Relaxed structures: Mo3O

In Mo3O, every Mo atom was replaced by Cr, Ru or W. Each began in the structure of Mo3O, and the atoms and the lattice relaxed within its symmetry.

W3O (P-31c), unstable to distortion according to a learned potential, relaxed in PBEsol (Quantum ESPRESSO):
{"group": "P-31c", "cell": {"a": 5.113, "c": 9.471}, "sites": [["O", "2a", 0, 0, 0.25], ["O", "2d", "1/3", "2/3", 0.75], ["W", "12i", 0.0308, 0.3707, 0.1161]]}

Ru3O (P-31c), held on the lattice of Mo3O, relaxed in PBEsol (Quantum ESPRESSO):
{"group": "P-31c", "cell": {"a": 4.974, "c": 9.731}, "sites": [["O", "2a", 0, 0, 0.25], ["O", "2d", "1/3", "2/3", 0.75], ["Ru", "12i", 0.0303, 0.3493, 0.1004]]}
